Computed properties of LuTiAl6 (P4/mmm)

This crystal was modelled from ScTiAl6 (P4/mmm) by replacing Sc by Lu.

The geometry is from r2SCAN (our DFT code, 500 eV cutoff) under symmetry constraints. Values from PBEsol (our DFT code) and the machine-learned potential MACE-MPA-0 follow a separate relaxation.

Computing times, on virtual CPUs of a shared AMD EPYC server
Method | k-points | One run
r2SCAN (our DFT code) | 9×9×4 | 34 s on 1 CPU
PBEsol (our DFT code) | 9×9×4 | 20 s on 1 CPU
SCAN (GPAW) | 9×9×4 | not given
HSE06 (our DFT code) | 7×7×3 | 46 s on 2 CPUs
MACE-MPA-0 | n/a | under 1 s on 1 CPU
PBEsol+DMFT (w2dynamics) | 8×8×4 | not given
One run is the wall time to compute the 8-atom cell from scratch, at fixed geometry with those k-points, plus any analysis of its bands, orbitals and charges, which differs between methods. DMFT's k-points and times are for primitive cells, which can have fewer atoms, and one run covers its bands and all the iterations of its loop.

The resistivity is only the part that phonons cause in a perfect, ordered crystal, by the Boltzmann equation with harmonic phonons and no thermal expansion. In tests, half of 74 compounds measured 1.1 to 2 times r2SCAN's value, or 1.2 to 2.1 times PBEsol's, in part from their defects. A quarter measured more, carbides often several times as much, and a few about a third less than was computed. The mean over directions is the inverse of the mean conductivity, and is near a polycrystal's value.

The crystal is tetragonal, P4/mmm (No. 123), with a = 4.064 Å, c = 8.098 Å. Its sites are Al 1c (1/2, 1/2, 0), 1d (1/2, 1/2, 1/2), 4i (0, 1/2, 0.261); Lu 1a (0, 0, 0); Ti 1b (0, 0, 1/2).

Formation energy (eV/atom): r2SCAN gives −0.433, PBEsol gives −0.408, MACE-MPA-0 gives −0.382
Volume per atom (Å³): r2SCAN gives 16.72, PBEsol gives 16.58, MACE-MPA-0 gives 16.97
Resistivity from phonons at 300 K (mean over directions), in μΩ cm: r2SCAN gives 11.5, PBEsol gives 11.0
Bulk modulus (GPa): PBEsol gives 98, MACE-MPA-0 gives 96

It has no band gap in r2SCAN. It has none in HSE06 either. Dynamical mean-field theory (PBEsol+DMFT in w2dynamics; U = 3.7 eV and J = 0.57 eV on Ti d; no 4f states) describes the paramagnet at 600 K. Such results depend on U and J. The paramagnet is a Fermi liquid. It has a mass enhancement of 1.1 and no large unscreened d moment.

At 0 K, r2SCAN finds no imaginary vibration in a supercell of 144 atoms.